Relaxed structures: GeSi6C

Films of GeSi6C with (11-20) faces were cut to different thicknesses. Each has the bulk's composition, and bare surfaces. Indices refer to the conventional cell of the ordered crystal (R3m). The in-plane lattice was held at the bulk's, and all atoms relaxed.

GeSi6C (R3m), relaxed in r2SCAN+SOC:
{"group": "R3m", "cell": {"a": 3.711, "c": 36.501}, "sites": [["C", "3a", 0, 0, 0.878], ["Ge", "3a", 0, 0, 0.1945], ["Si", "3a", 0, 0, 0.1286], ["Si", "3a", 0, 0, 0.3746], ["Si", "3a", 0, 0, 0.439], ["Si", "3a", 0, 0, 0.6205], ["Si", "3a", 0, 0, 0.6848], ["Si", "3a", 0, 0, 0.9301]]}

The (11-20) surface of GeSi6C (R3m), 3.7 Å film, relaxed in r2SCAN:
16
Lattice="12.3616 -0.0046 0 -1.1115 6.3302 0 0 0 14.8496" pbc="T T F"
Si 10.614 0.518 6.151
Si 7.133 2.445 6.227
Si 0.588 5.065 6.203
Si 8.491 0.739 7.098
Si 10.83 5.21 7.221
Ge 4.989 2.342 7.295
C 3.76 3.787 7.288
Si 2.52 0.446 7.437
Si 1.965 3.611 7.412
C 4.316 0.622 7.562
Si 11.386 2.045 7.629
Ge 4.433 5.507 7.555
Si 7.935 3.905 7.752
Si 1.143 1.9 8.647
Si 6.577 5.61 8.623
Si 10.058 3.683 8.698

The (11-20) surface of GeSi6C (R3m), 3.7 Å film, relaxed in PBEsol:
16
Lattice="12.3492 -0.0001 0 -1.1081 6.3109 0 0 0 14.8496" pbc="T T F"
Si 10.587 0.477 6.14
Si 7.129 2.445 6.192
Si 0.572 5.024 6.196
Si 8.492 0.776 7.138
Ge 4.998 2.351 7.299
C 3.759 3.785 7.298
Si 10.831 5.213 7.281
Si 2.515 0.439 7.423
Si 1.961 3.594 7.427
C 4.313 0.63 7.552
Si 11.385 2.058 7.569
Ge 4.443 5.506 7.551
Si 7.938 3.932 7.711
Si 1.126 1.868 8.654
Si 10.033 3.633 8.71
Si 6.575 5.601 8.658

The (11-20) surface of GeSi6C (R3m), 3.7 Å film, relaxed in r2SCAN+SOC:
16
Lattice="12.3542 -0.0067 0 -1.1119 6.3327 0 0 0 14.8496" pbc="T T F"
Si 10.608 0.517 6.152
Si 7.129 2.446 6.226
Si 0.586 5.065 6.205
Si 8.484 0.738 7.097
Si 10.822 5.211 7.221
Ge 4.986 2.342 7.295
C 3.758 3.788 7.289
Si 2.519 0.445 7.436
Si 1.963 3.611 7.413
C 4.314 0.622 7.561
Si 11.378 2.045 7.628
Ge 4.43 5.509 7.555
Si 7.928 3.905 7.753
Si 1.142 1.898 8.645
Si 6.573 5.613 8.623
Si 10.052 3.683 8.698

The (11-20) surface of GeSi6C (R3m), 5.5 Å film, relaxed in r2SCAN:
24
Lattice="12.3616 -0.0046 0 -1.1115 6.3302 0 0 0 16.6993" pbc="T T F"
Si 10.691 0.836 6.104
Si 7.153 2.482 6.093
Si 0.781 5.669 6.157
Si 8.464 0.683 6.837
Ge 4.908 2.113 6.987
Si 1.844 3.782 7.032
Si 10.897 5.404 6.964
C 3.668 3.661 7.568
Si 2.578 0.131 8.35
C 4.412 0.678 8.35
Si 11.192 1.518 8.35
Si 1.087 2.014 8.35
Si 7.702 3.163 8.35
Si 10.094 3.686 8.35
Ge 4.445 5.348 8.35
Si 6.783 5.36 8.35
C 3.668 3.661 9.132
Ge 4.908 2.113 9.712
Si 1.844 3.782 9.668
Si 10.897 5.404 9.735
Si 8.464 0.683 9.862
Si 0.781 5.669 10.543
Si 10.691 0.836 10.596
Si 7.153 2.482 10.606

The (11-20) surface of GeSi6C (R3m), 5.5 Å film, relaxed in PBEsol:
24
Lattice="12.3492 -0.0001 0 -1.1081 6.3109 0 0 0 16.6993" pbc="T T F"
Si 10.657 0.855 6.109
Si 7.138 2.483 6.077
Si 0.77 5.705 6.14
Si 8.439 0.711 6.924
Ge 4.909 2.115 6.997
Si 1.82 3.805 7.042
Si 10.894 5.421 7.013
C 3.645 3.639 7.579
Si 2.601 0.101 8.35
C 4.426 0.664 8.35
Si 11.205 1.462 8.35
Si 1.103 1.984 8.35
Si 7.731 3.071 8.35
Si 10.109 3.642 8.35
Ge 4.464 5.328 8.35
Si 6.805 5.275 8.35
C 3.645 3.639 9.121
Ge 4.909 2.115 9.702
Si 1.82 3.805 9.657
Si 10.894 5.421 9.687
Si 8.439 0.711 9.775
Si 10.657 0.855 10.59
Si 7.138 2.483 10.623
Si 0.77 5.705 10.559

The (11-20) surface of GeSi6C (R3m), 5.5 Å film, relaxed in r2SCAN+SOC:
24
Lattice="12.3542 -0.0067 0 -1.1119 6.3327 0 0 0 16.6993" pbc="T T F"
Si 10.686 0.833 6.102
Si 7.151 2.482 6.093
Si 0.78 5.669 6.157
Si 8.459 0.681 6.836
Ge 4.906 2.114 6.987
Si 1.841 3.782 7.031
Si 10.889 5.403 6.965
C 3.666 3.663 7.568
Si 2.575 0.131 8.35
C 4.409 0.679 8.35
Si 11.182 1.517 8.35
Si 1.084 2.015 8.35
Si 7.694 3.164 8.35
Si 10.086 3.685 8.35
Ge 4.441 5.351 8.35
Si 6.778 5.362 8.35
C 3.666 3.663 9.132
Ge 4.906 2.114 9.712
Si 1.841 3.782 9.668
Si 10.889 5.403 9.734
Si 8.459 0.681 9.863
Si 0.78 5.669 10.542
Si 10.686 0.833 10.597
Si 7.151 2.482 10.606

The (11-20) surface of GeSi6C (R3m), 7.4 Å film, relaxed in r2SCAN:
32
Lattice="12.3616 -0.0046 0 -1.1115 6.3302 0 0 0 18.5489" pbc="T T F"
Si 10.701 0.878 6.061
Si 7.069 2.446 6.095
Si 0.822 5.669 6.128
Si 8.447 0.691 6.799
Si 10.911 5.411 6.789
Si 1.957 3.769 6.934
C 3.74 3.72 7.144
Ge 4.897 2.14 7.174
Si 7.804 3.422 8.139
Si 11.246 1.75 8.229
Si 2.498 0.263 8.263
Si 10.128 3.819 8.291
C 4.356 0.659 8.35
Si 1.184 2.183 8.384
Ge 4.296 5.142 8.357
Si 6.683 5.476 8.387
Ge 4.852 1.977 10.192
Si 7.239 2.311 10.162
C 3.8 3.824 10.199
Si 0.628 5.348 10.165
Si 10.683 0.654 10.258
Si 1.942 3.428 10.286
Si 10.69 4.915 10.32
Si 8.36 0.257 10.41
C 4.296 0.555 11.405
Ge 4.341 5.305 11.375
Si 2.512 0.603 11.615
Si 11.467 2.246 11.759
Si 7.891 3.856 11.75
Si 1.378 2.504 12.421
Si 10.145 4.043 12.488
Si 6.513 5.611 12.454

The (11-20) surface of GeSi6C (R3m), 7.4 Å film, relaxed in PBEsol:
32
Lattice="12.3492 -0.0001 0 -1.1081 6.3109 0 0 0 18.5489" pbc="T T F"
Si 10.67 0.89 6.02
Si 7.053 2.434 6.042
Si 0.815 5.702 6.132
Si 8.44 0.714 6.835
Si 10.896 5.456 6.85
Si 1.933 3.791 6.964
Ge 4.904 2.137 7.17
C 3.721 3.703 7.17
Si 7.799 3.369 8.104
Si 11.225 1.696 8.216
Si 2.522 0.26 8.278
Si 10.125 3.789 8.292
C 4.377 0.663 8.38
Si 1.174 2.166 8.393
Ge 4.304 5.118 8.394
Si 6.698 5.441 8.409
Si 7.253 2.286 10.14
Ge 4.858 1.963 10.155
C 3.823 3.818 10.169
Si 0.62 5.322 10.156
Si 10.679 0.634 10.257
Si 1.968 3.416 10.271
Si 10.671 4.852 10.333
Si 8.353 0.214 10.444
C 4.275 0.548 11.379
Ge 4.35 5.293 11.379
Si 2.487 0.636 11.585
Si 11.45 2.301 11.699
Si 7.886 3.87 11.713
Si 1.369 2.546 12.417
Si 10.116 4.045 12.529
Si 6.499 5.59 12.507

The (11-20) surface of GeSi6C (R3m), 7.4 Å film, relaxed in r2SCAN+SOC:
32
Lattice="12.3542 -0.0067 0 -1.1119 6.3327 0 0 0 18.5489" pbc="T T F"
Si 10.696 0.876 6.06
Si 7.065 2.448 6.096
Si 0.822 5.669 6.126
Si 8.442 0.691 6.797
Si 10.904 5.41 6.788
Si 1.954 3.768 6.934
C 3.738 3.72 7.145
Ge 4.894 2.14 7.175
Si 7.797 3.423 8.14
Si 11.237 1.749 8.229
Si 2.494 0.261 8.261
C 4.352 0.657 8.347
Si 10.12 3.82 8.291
Si 1.182 2.183 8.384
Ge 4.293 5.145 8.354
Si 6.679 5.479 8.386
Ge 4.849 1.979 10.195
Si 7.235 2.312 10.163
C 3.796 3.823 10.202
Si 0.626 5.349 10.165
Si 10.676 0.653 10.258
Si 1.938 3.428 10.288
Si 10.681 4.916 10.32
Si 8.353 0.257 10.409
C 4.294 0.554 11.404
Ge 4.338 5.306 11.374
Si 2.51 0.602 11.615
Si 11.46 2.244 11.761
Si 7.886 3.857 11.752
Si 1.378 2.503 12.423
Si 10.14 4.043 12.488
Si 6.509 5.614 12.453

The (11-20) surface of GeSi6C (R3m), 9.2 Å film, relaxed in r2SCAN:
40
Lattice="12.3616 -0.0046 0 -1.1115 6.3302 0 0 0 20.3985" pbc="T T F"
Si 10.681 0.914 6.034
Si 7.057 2.453 6.083
Si 0.865 5.737 6.161
Si 8.432 0.691 6.771
Si 10.928 5.49 6.772
Si 2.009 3.81 6.892
Ge 4.908 2.143 7.206
C 3.774 3.728 7.159
Si 11.269 1.786 8.188
Si 7.777 3.407 8.171
Si 10.129 3.838 8.21
Si 2.507 0.302 8.304
Si 1.201 2.227 8.323
Si 6.636 5.446 8.302
C 4.365 0.679 8.511
Ge 4.275 5.078 8.521
Si 8.397 0.319 10.199
Si 10.69 0.712 10.199
Ge 4.794 1.877 10.199
Si 7.21 2.325 10.199
Si 1.933 3.513 10.199
C 3.803 3.931 10.199
Si 10.715 5.002 10.199
Si 0.672 5.461 10.199
C 4.365 0.679 11.887
Ge 4.275 5.078 11.877
Si 2.507 0.302 12.095
Si 1.201 2.227 12.075
Si 6.636 5.446 12.097
Si 11.269 1.786 12.211
Si 7.777 3.407 12.227
Si 10.129 3.838 12.189
Ge 4.908 2.143 13.192
C 3.774 3.728 13.24
Si 2.009 3.81 13.507
Si 8.432 0.691 13.628
Si 10.928 5.49 13.627
Si 0.865 5.737 14.237
Si 7.057 2.453 14.316
Si 10.681 0.914 14.365

The (11-20) surface of GeSi6C (R3m), 9.2 Å film, relaxed in PBEsol:
40
Lattice="12.3492 -0.0001 0 -1.1081 6.3109 0 0 0 20.3985" pbc="T T F"
Si 10.652 0.935 6.017
Si 7.039 2.454 6.061
Si 0.857 5.762 6.145
Si 8.423 0.722 6.813
Si 10.917 5.533 6.83
Si 1.984 3.834 6.917
Ge 4.914 2.139 7.222
C 3.755 3.711 7.176
Si 11.263 1.755 8.183
Si 7.78 3.363 8.161
Si 10.13 3.82 8.206
Si 2.524 0.286 8.305
Si 1.205 2.21 8.336
Si 6.641 5.408 8.3
C 4.376 0.669 8.526
Ge 4.274 5.061 8.534
Si 8.385 0.298 10.199
Si 10.674 0.704 10.199
Ge 4.791 1.877 10.199
Si 7.206 2.309 10.199
Si 1.946 3.5 10.199
C 3.814 3.904 10.199
Si 10.698 4.972 10.199
Si 0.663 5.441 10.199
C 4.376 0.669 11.873
Ge 4.274 5.061 11.865
Si 2.524 0.286 12.093
Si 1.205 2.21 12.063
Si 6.641 5.408 12.099
Si 11.263 1.755 12.215
Si 7.78 3.363 12.238
Si 10.13 3.82 12.192
Ge 4.914 2.139 13.177
C 3.755 3.711 13.223
Si 1.984 3.834 13.481
Si 8.423 0.722 13.586
Si 10.917 5.533 13.569
Si 7.039 2.454 14.338
Si 0.857 5.762 14.253
Si 10.652 0.935 14.381

The (11-20) surface of GeSi6C (R3m), 9.2 Å film, relaxed in r2SCAN+SOC:
40
Lattice="12.3542 -0.0067 0 -1.1119 6.3327 0 0 0 20.3985" pbc="T T F"
Si 10.675 0.911 6.033
Si 7.053 2.452 6.082
Si 0.865 5.739 6.161
Si 8.428 0.69 6.77
Si 10.921 5.489 6.771
Si 2.007 3.811 6.891
Ge 4.905 2.143 7.207
C 3.772 3.727 7.159
Si 11.261 1.785 8.187
Si 7.77 3.408 8.171
Si 10.122 3.837 8.21
Si 2.504 0.302 8.304
Si 1.2 2.228 8.323
Si 6.631 5.447 8.301
C 4.363 0.679 8.511
Ge 4.271 5.079 8.521
Si 8.391 0.318 10.199
Si 10.683 0.711 10.199
Ge 4.79 1.877 10.199
Si 7.205 2.325 10.199
Si 1.93 3.514 10.199
C 3.8 3.932 10.199
Si 10.706 5.002 10.199
Si 0.67 5.463 10.199
C 4.363 0.679 11.887
Ge 4.271 5.079 11.877
Si 2.504 0.302 12.095
Si 1.2 2.228 12.076
Si 6.631 5.447 12.097
Si 11.261 1.785 12.211
Si 7.77 3.408 12.228
Si 10.122 3.837 12.189
Ge 4.905 2.143 13.192
C 3.772 3.727 13.239
Si 2.007 3.811 13.507
Si 8.428 0.69 13.628
Si 10.921 5.489 13.627
Si 0.865 5.739 14.237
Si 7.053 2.452 14.316
Si 10.675 0.911 14.365
